Relaxed structures: Cu3AsS4

In Cu3AsS4, one As atom in 4 was replaced by Fe or Pt. All runs used one cell of 32 atoms, in which the atoms and the lattice relaxed.

Cu3AsS4 (Pmn21), relaxed in HISS:
{"group": "Pmn2_1", "cell": {"a": 7.405, "b": 6.431, "c": 6.144}, "sites": [["As", "2a", 0, 0.8271, 0.5009], ["Cu", "2a", 0, 0.1526, 0.9994], ["Cu", "4b", 0.248, 0.3262, 0.493], ["S", "2a", 0, 0.1446, 0.6228], ["S", "2a", 0, 0.8218, 0.1459], ["S", "4b", 0.2411, 0.6667, 0.6189]]}

Fe substituting for As in Cu3AsS4 (Pmn21), 1 in 4, spin-polarized, relaxed in PBEsol:
32
Lattice="0 6.3163 -6.0864 0 -6.3006 -6.07 -7.2896 0.0079 -6.0782" pbc="T T T"
S -5.455 2.156 -14.447
Cu -5.438 -4.195 -12.206
Cu -5.502 2.05 -12.217
As -3.641 -1.051 -12.147
S -1.8 -2.151 -11.382
S -5.507 -2.098 -11.382
S -3.659 1.068 -11.366
S -5.49 4.158 -11.39
As 0 1.058 -9.154
Cu -3.635 -5.27 -9.11
Cu -1.843 -2.108 -9.139
Cu -5.523 -2.046 -9.13
Cu -3.655 1.038 -9.118
Cu -5.447 4.2 -9.147
Cu -1.766 4.262 -9.138
S -1.795 -4.212 -8.362
S 0 -1.051 -8.354
S -5.494 2.096 -8.37
S -1.835 2.148 -8.368
S -3.628 5.234 -8.354
S -3.662 -1.075 -8.346
Cu -1.852 -4.203 -6.127
As -3.649 -1.059 -6.069
Cu 0 -0.939 -6.11
Cu -1.788 2.042 -6.139
Cu 0 5.257 -6.127
S 0 -5.222 -5.33
S -1.783 -2.106 -5.304
S -3.631 1.06 -5.287
S 0 1.109 -5.192
Fe 0 1.109 -3.026
S 0 -0.915 -2.273

Fe substituting for As in Cu3AsS4 (Pmn21), 1 in 4, spin-polarized, relaxed in r2SCAN:
32
Lattice="0 6.3834 -6.138 0 -6.3749 -6.1292 -7.3547 0.0042 -6.1336" pbc="T T T"
S -5.517 2.151 -14.593
Cu -5.493 -4.253 -12.312
As -3.675 -1.07 -12.261
Cu -5.54 2.081 -12.331
S -1.851 -2.164 -11.491
S -5.523 -2.122 -11.492
S -3.689 1.038 -11.479
S -5.504 4.216 -11.496
Cu -3.655 -5.338 -9.202
Cu -5.559 -2.081 -9.212
Cu -1.863 -2.126 -9.22
Cu -3.7 1.041 -9.207
As 0 1.073 -9.224
Cu -5.492 4.253 -9.225
Cu -1.795 4.298 -9.217
S -1.838 2.147 -8.46
S -1.837 -4.237 -8.426
S -3.695 -1.086 -8.39
S 0 -1.037 -8.447
S -5.518 2.142 -8.431
S -3.659 5.293 -8.394
Cu -1.861 -4.257 -6.178
Cu 0 -0.969 -6.168
Cu -1.814 2.077 -6.197
Cu 0 5.314 -6.178
As -3.679 -1.074 -6.127
S -1.831 -2.126 -5.358
S 0 -5.286 -5.342
S -3.665 1.034 -5.345
S 0 1.117 -5.296
Fe 0 1.113 -3.065
S 0 -0.979 -2.286

Fe substituting for As in Cu3AsS4 (Pmn21), 1 in 4, spin-polarized, relaxed in HISS:
32
Lattice="0 6.4969 -6.1887 0 -6.487 -6.1784 -7.286 0.005 -6.1836" pbc="T T T"
S -5.515 2.156 -14.778
Cu -5.474 2.092 -12.464
Cu -5.399 -4.36 -12.408
As -3.64 -1.11 -12.355
S -1.896 -2.173 -11.596
S -5.423 -2.143 -11.64
S -3.694 0.938 -11.576
S -5.39 4.319 -11.601
Cu -3.601 -5.464 -9.266
Cu -5.543 -2.108 -9.284
Cu -1.867 -2.134 -9.281
Cu -3.685 1.028 -9.271
As 0 1.091 -9.318
Cu -5.419 4.358 -9.286
Cu -1.743 4.383 -9.29
S 0 -0.948 -8.56
S -1.771 2.151 -8.595
S -1.824 -4.269 -8.492
S -5.462 2.223 -8.497
S -3.712 -1.102 -8.364
S -3.574 5.39 -8.37
Cu -1.812 2.087 -6.28
Cu -1.887 -4.365 -6.224
As -3.646 -1.115 -6.171
Cu 0 -0.93 -6.224
Cu 0 5.425 -6.209
S -1.863 -2.148 -5.457
S -3.592 0.933 -5.392
S 0 -5.359 -5.307
S 0 1.16 -5.345
Fe 0 1.181 -3.072
S 0 -0.966 -2.277

Fe substituting for As in Cu3AsS4 (Pmn21), 1 in 4, spin-polarized, relaxed in HSE06:
32
Lattice="0 6.4383 -6.1877 0 -6.4179 -6.1665 -7.4033 0.0102 -6.1771" pbc="T T T"
S -5.597 2.161 -14.736
Cu -5.52 -4.285 -12.397
Cu -5.569 2.095 -12.438
As -3.701 -1.079 -12.337
S -1.913 -2.151 -11.589
S -5.52 -2.104 -11.596
S -3.718 0.989 -11.572
S -5.49 4.277 -11.6
Cu -5.609 -2.077 -9.272
Cu -1.885 -2.129 -9.279
Cu -3.726 1.028 -9.257
As 0 1.097 -9.295
Cu -5.518 4.299 -9.289
Cu -1.795 4.351 -9.282
Cu -3.677 -5.4 -9.246
S -1.807 2.15 -8.559
S -1.854 -4.26 -8.485
S 0 -0.976 -8.537
S -5.549 2.168 -8.495
S -3.727 -1.106 -8.383
S -3.677 5.322 -8.394
Cu -1.834 2.085 -6.261
Cu -1.884 -4.296 -6.22
As -3.702 -1.089 -6.16
Cu 0 -0.924 -6.215
Cu 0 5.389 -6.22
S -1.884 -2.115 -5.419
S -3.685 0.979 -5.395
S 0 -5.3 -5.322
S 0 1.167 -5.328
Fe 0 1.142 -3.09
S 0 -0.96 -2.296

Pt substituting for As in Cu3AsS4 (Pmn21), 1 in 4, relaxed in PBEsol:
32
Lattice="0 6.3468 -6.085 0 -6.3212 -6.0585 -7.357 0.0128 -6.0717" pbc="T T T"
S -5.484 2.159 -14.431
Cu -5.492 -4.194 -12.179
Cu -5.544 2.07 -12.204
As -3.674 -1.047 -12.135
S -5.563 -2.089 -11.367
S -1.822 -2.148 -11.366
S -3.685 1.088 -11.364
S -5.535 4.186 -11.379
Cu -3.678 -5.277 -9.106
Cu -5.559 -2.079 -9.112
Cu -1.88 -2.081 -9.121
Cu -3.679 1.057 -9.12
As 0 1.07 -9.139
Cu -5.477 4.253 -9.135
Cu -1.798 4.255 -9.125
S -3.71 -1.057 -8.354
S 0 -1.065 -8.36
S -1.873 2.146 -8.359
S -3.647 5.277 -8.367
S -1.903 -4.169 -8.336
S -5.454 2.165 -8.349
Cu -1.865 -4.207 -6.107
As -3.683 -1.06 -6.063
Cu 0 -0.934 -6.119
Cu -1.813 2.057 -6.132
Cu 0 5.265 -6.102
S 0 -5.244 -5.327
S -1.794 -2.101 -5.296
S -3.672 1.075 -5.292
S 0 1.129 -5.262
Pt 0 1.107 -2.974
S 0 -1.049 -2.245

Pt substituting for As in Cu3AsS4 (Pmn21), 1 in 4, relaxed in r2SCAN:
32
Lattice="0 6.3859 -6.1202 0 -6.3648 -6.0983 -7.4289 0.0105 -6.1093" pbc="T T T"
S -5.572 2.155 -14.531
Cu -5.541 -4.23 -12.267
Cu -5.607 2.074 -12.278
As -3.711 -1.062 -12.211
S -1.873 -2.148 -11.451
S -5.556 4.227 -11.462
S -5.58 -2.096 -11.448
S -3.723 1.051 -11.443
Cu -3.739 -5.33 -9.165
Cu -5.627 -2.086 -9.162
Cu -1.901 -2.11 -9.177
Cu -3.69 1.046 -9.176
As 0 1.075 -9.193
Cu -5.527 4.265 -9.188
Cu -1.802 4.289 -9.173
S -1.956 -4.215 -8.399
S -3.745 -1.081 -8.368
S 0 -1.047 -8.421
S -1.857 2.145 -8.422
S -5.473 2.16 -8.41
S -3.684 5.294 -8.379
Cu -1.888 -4.241 -6.157
Cu -1.822 2.063 -6.169
Cu 0 5.302 -6.155
As -3.718 -1.072 -6.102
Cu 0 -0.926 -6.148
S 0 -5.27 -5.328
S -1.849 -2.107 -5.339
S -3.706 1.041 -5.334
S 0 1.147 -5.273
Pt 0 1.169 -2.972
S 0 -1.018 -2.276

Pt substituting for As in Cu3AsS4 (Pmn21), 1 in 4, relaxed in HSE06:
32
Lattice="0 6.3932 -6.1197 0 -6.3904 -6.117 -7.5274 0.0014 -6.1183" pbc="T T T"
S -5.733 2.13 -14.559
Cu -5.614 -4.289 -12.329
Cu -5.685 2.026 -12.272
As -3.757 -1.105 -12.23
S -5.589 -2.113 -11.5
S -1.94 -2.142 -11.507
S -3.768 0.966 -11.482
S -5.588 4.25 -11.508
Cu -3.884 -5.423 -9.188
Cu -5.728 -2.064 -9.179
Cu -1.906 -2.145 -9.186
Cu -3.644 0.969 -9.19
As 0 1.077 -9.201
Cu -5.621 4.247 -9.187
Cu -1.799 4.328 -9.18
S -2.061 -4.294 -8.468
S -5.466 2.098 -8.47
S 0 -0.998 -8.433
S -1.795 2.129 -8.441
S -3.789 -1.149 -8.325
S -3.738 5.243 -8.327
Cu -1.913 -4.291 -6.21
Cu -1.843 2.025 -6.154
Cu 0 5.364 -6.188
As -3.771 -1.106 -6.112
Cu 0 -0.875 -6.12
S -1.938 -2.115 -5.382
S -3.76 0.964 -5.363
S 0 -5.256 -5.294
S 0 1.183 -5.166
Pt 0 1.319 -2.892
S 0 -0.891 -2.334
